Relaxed structures: SnGe

Films of SnGe with (11-20) faces were cut to different thicknesses. Hydrogen caps every broken bond. The in-plane lattice was held at the bulk's, and all atoms relaxed.

The (11-20) surface of SnGe (P3m1), 4.3 Å film, hydrogen-capped, relaxed in PBEsol (GPAW):
24
Lattice="10.6648 0 0 0 7.4767 0 0 0 18.0107" pbc="T T F"
H 4.983 7.154 6.447
H 5.02 2.706 6.546
H 1.012 5.539 6.471
H 8.394 0.678 6.788
H 1.16 2.059 6.78
H 8.703 4.217 6.752
Sn 4.44 6.255 7.818
Sn 5.49 3.678 7.894
Sn 1.641 6.288 7.896
Ge 0.71 1.259 8.048
Ge 8.929 1.306 8.119
Ge 8.111 3.632 8.078
Ge 8.929 5.044 9.892
Ge 8.111 7.37 9.932
Ge 0.71 4.997 9.963
Sn 1.641 2.549 10.115
Sn 5.49 7.417 10.116
Sn 4.44 2.517 10.193
H 8.394 4.416 11.223
H 1.16 5.798 11.231
H 8.703 0.479 11.258
H 1.012 1.801 11.54
H 5.02 6.444 11.465
H 4.983 3.415 11.564

The (11-20) surface of SnGe (P3m1), 6.5 Å film, hydrogen-capped, relaxed in PBEsol (GPAW):
30
Lattice="10.6648 0 0 0 7.4767 0 0 0 20.1667" pbc="T T F"
H 5.176 2.736 6.431
H 4.894 7.225 6.418
H 0.954 5.446 6.557
H 1.09 1.986 6.709
H 8.303 0.704 6.857
H 8.848 4.244 6.869
Sn 5.556 3.718 7.803
Sn 4.417 6.254 7.768
Sn 1.61 6.252 7.942
Ge 0.679 1.232 8.019
Ge 8.898 1.294 8.183
Ge 8.166 3.671 8.161
Sn 1.652 2.517 10.083
Sn 4.467 2.548 10.083
Ge 0.744 4.999 10.083
Ge 8.931 5.019 10.083
Sn 5.445 7.421 10.083
Ge 8.096 7.418 10.083
Ge 8.898 1.294 11.983
Ge 8.166 3.671 12.005
Ge 0.679 1.232 12.148
Sn 1.61 6.252 12.225
Sn 5.556 3.718 12.363
Sn 4.417 6.254 12.398
H 8.303 0.704 13.31
H 8.848 4.244 13.297
H 1.09 1.986 13.458
H 0.954 5.446 13.61
H 5.176 2.736 13.736
H 4.894 7.225 13.748

The (11-20) surface of SnGe (P3m1), 8.6 Å film, hydrogen-capped, relaxed in PBEsol (GPAW):
36
Lattice="10.6648 0 0 0 7.4767 0 0 0 22.3227" pbc="T T F"
H 5.259 2.754 6.348
H 4.84 7.231 6.361
H 0.95 5.436 6.555
H 1.072 1.978 6.71
H 8.238 0.693 6.944
H 8.911 4.254 6.953
Sn 5.577 3.73 7.742
Sn 4.417 6.256 7.728
Sn 1.602 6.237 7.948
Ge 0.663 1.217 8.017
Ge 8.892 1.296 8.238
Ge 8.171 3.68 8.214
Sn 4.448 2.535 9.99
Sn 5.474 7.437 10.029
Sn 1.635 2.504 10.082
Ge 0.733 4.99 10.102
Ge 8.914 5.006 10.167
Ge 8.125 7.442 10.169
Ge 0.733 1.252 12.221
Ge 8.914 1.267 12.155
Ge 8.125 3.704 12.153
Sn 1.635 6.242 12.241
Sn 5.474 3.699 12.293
Sn 4.448 6.273 12.332
Ge 8.892 5.035 14.084
Ge 8.171 7.418 14.109
Ge 0.663 4.955 14.305
Sn 1.602 2.499 14.375
Sn 4.417 2.518 14.595
Sn 5.577 7.468 14.581
H 8.911 0.516 15.37
H 8.238 4.431 15.378
H 1.072 5.716 15.613
H 0.95 1.698 15.767
H 4.84 3.493 15.962
H 5.259 6.493 15.975
